Tetragonal NaCuB2Te4 from first principles

NaCuB2Te4 was derived from NaAgB2Se4 (I422; itself made from NaAlSe2 by substitution) by replacing Se by Te, then replacing Ag by Cu.

GPAW relaxed the cell in PBEsol, with GPAW's PBE PAW data sets, plane waves to 550 eV, Gaussian smearing of 0.1 eV. A copy was also relaxed with the machine-learned potential PET-OMat-S.

Computing times, on virtual CPUs of a shared server
Method | k-points | One run
PBEsol (GPAW) | 8×8×8 | 5.3 min on 2 CPUs
PET-OMat-S | n/a | under 1 s on 1 CPU
One run is the wall time to compute the 8-atom cell from scratch, at fixed geometry with those k-points, plus any analysis of its bands, orbitals and charges, which differs between methods.

A machine-learned potential finds that this structure, once disturbed, distorts and gains at least 128 meV per atom. The density of states is a broadened average over interpolated bands, and can be 20% or more from the value at the Fermi level itself. The orbitals' densities at the program's own Fermi level add up to more than the PBEsol density of states. Two such values in three are over 10% too low, and some by half.

The crystal is tetragonal (I422). Its primitive cell in fractional coordinates:
a, b, c = 6.114, 6.114, 6.114 Å; α, β, γ = 103.82°, 103.82°, 121.49°
B 0 0.5 0.5
B 0.5 0 0.5
Na 0.5 0.5 0
Te 0.9108 0.0892 0.5
Te 0.4108 0.9108 0.8216
Te 0.0892 0.5892 0.1784
Te 0.5892 0.4108 0.5
Cu 0 0 0

At 0 K, PET-OMat-S finds it unstable, with imaginary vibration at the zone centre (down to 88i cm⁻¹). In PBEsol it is unstable against its elements.

Property | PBEsol | PET-OMat-S
Formation energy (eV/atom) | 0.197 | 0.187
Volume per atom (Å³) | 21.26 | 22.48
Density of states at E_F (states/eV per atom) | 0.13 | n/a

It has no band gap in PBEsol, and the states at the Fermi level are mainly Te p.